Relaxed structures: GaAlP2

One point defect at a time was put into GaAlP2: Ga vacancy; Al-on-Ga antisite; P vacancy. The perfect cell has 32 atoms. Its lattice was held, and the atoms relaxed.

A neutral Al-on-Ga antisite in GaAlP2 (P-4m2), 32-atom cell, relaxed in PBE (VASP):
{"group": "I-42m", "cell": {"a": 11.018, "c": 11.001}, "sites": [["Al", "2a", 0, 0, 0], ["Al", "16j", 0.0001, 0.25, 0.75], ["Ga", "2b", 0, 0, 0.5], ["Ga", "4c", 0, 0.5, 0], ["Ga", "8i", 0.2499, 0.2499, 0.5001], ["P", "8i", 0.1247, 0.1247, 0.8747], ["P", "8i", 0.125, 0.125, 0.3744], ["P", "16j", 0.1249, 0.375, 0.1257]]}

A neutral P vacancy in GaAlP2 (P-4m2), 32-atom cell, spin-polarized, relaxed in PBE (VASP):
{"group": "Fmm2", "cell": {"a": 15.581, "b": 15.581, "c": 11.001}, "sites": [["Al", "8d", 0.1192, 0, 0.885], ["Al", "8d", 0.1258, 0, 0.3728], ["Al", "16e", 0.124, 0.2479, 0.3745], ["Ga", "8c", 0, 0.1169, 0.1055], ["Ga", "8c", 0, 0.1242, 0.6267], ["Ga", "16e", 0.2497, 0.1245, 0.6282], ["P", "4a", 0, 0, 0.4992], ["P", "8b", 0.25, 0.25, 0.0003], ["P", "8c", 0, 0.2477, 0.4993], ["P", "8d", 0.2485, 0, 0.0014], ["P", "16e", 0.1226, 0.1236, 0.2462], ["P", "16e", 0.123, 0.1237, 0.756]]}
